Computed properties of CrRuCl3Br3 (R3)

This crystal was built from CrFeCl3Br3 (R3; itself made from FeCl3 by substitution) by replacing Fe by Ru.

How was it computed?
Structure relaxed by rev-vdW-DF2 in the program VASP. Also run on that structure: r2SCAN+rVV10 (VASP).

Computing times, on virtual CPUs of a shared server
Method | k-points | One run
rev-vdW-DF2 (VASP) | 7×7×7 | 2.4 min on 16 CPUs
r2SCAN+rVV10 (VASP) | 7×7×7 | 12 min on 16 CPUs
One run is the wall time to compute the 8-atom cell from scratch, at fixed geometry with those k-points, plus any analysis of its bands, orbitals and charges, which differs between methods.

The density of states is a broadened average over interpolated bands, and can be 20% or more from the value at the Fermi level itself. rev-vdW-DF2 often misses the gap of magnetic compounds like this one. The formation energy's elemental references include the Br2 molecule. Bulk CrRuCl3Br3 was computed with one antiparallel order, which can lower its symmetry. At its relaxed geometry under rev-vdW-DF2, the parallel order ends within 15 meV per magnetic atom, so the true order is left open.

What does the calculation predict?
Formation energy (eV/atom): rev-vdW-DF2 gives −0.859
Spin moment per atom (μB): rev-vdW-DF2 gives 0.25, r2SCAN+rVV10 gives 0.25
Volume per atom (Å³): rev-vdW-DF2 gives 23.78
Density of states at E_F (states/eV per atom): rev-vdW-DF2 gives 0.76, r2SCAN+rVV10 gives 0.65

It has no band gap in rev-vdW-DF2, and the states at the Fermi level are mainly Ru d.

Where are the atoms?
The crystal is trigonal (R3). Its primitive cell in fractional coordinates:
a, b, c = 6.821, 6.821, 6.821 Å; α, β, γ = 53.5°, 53.5°, 53.5°
Cl 0.9244 0.56 0.2812
Cl 0.2812 0.9244 0.56
Cl 0.56 0.2812 0.9244
Cr 0.3298 0.3298 0.3298
Ru 0.6648 0.6648 0.6648
Br 0.4194 0.74 0.0804
Br 0.74 0.0804 0.4194
Br 0.0804 0.4194 0.74